Relaxed structures: In2PAs

A uniaxial stress strained In2PAs along [0001]. Positive strain is tensile. The atoms and the rest of the lattice relaxed, so that the only stress is the imposed one.

In2PAs (P3m1), -0.5% uniaxial strain along [0001], relaxed in PBEsol (VASP):
{"group": "P3m1", "cell": {"a": 4.226, "c": 6.903}, "sites": [["As", "1c", "2/3", "1/3", 0.3738], ["In", "1a", 0, 0, 0.5072], ["In", "1c", "2/3", "1/3", 0.9925], ["P", "1a", 0, 0, 0.8765]]}

In2PAs (P3m1), -1% uniaxial strain along [0001], relaxed in PBEsol (VASP):
{"group": "P3m1", "cell": {"a": 4.231, "c": 6.868}, "sites": [["As", "1c", "2/3", "1/3", 0.3744], ["In", "1a", 0, 0, 0.5066], ["In", "1c", "2/3", "1/3", 0.992], ["P", "1a", 0, 0, 0.8771]]}

In2PAs (P3m1), -1.5% uniaxial strain along [0001], relaxed in PBEsol (VASP):
{"group": "P3m1", "cell": {"a": 4.236, "c": 6.833}, "sites": [["As", "1c", "2/3", "1/3", 0.3749], ["In", "1a", 0, 0, 0.5061], ["In", "1c", "2/3", "1/3", 0.9914], ["P", "1a", 0, 0, 0.8777]]}

In2PAs (P3m1), -1.5% uniaxial strain along [0001], other dimensions held, relaxed in PBEsol (VASP):
{"group": "P3m1", "cell": {"a": 4.221, "c": 6.833}, "sites": [["As", "1c", "2/3", "1/3", 0.3745], ["In", "1a", 0, 0, 0.5064], ["In", "1c", "2/3", "1/3", 0.9916], ["P", "1a", 0, 0, 0.8774]]}
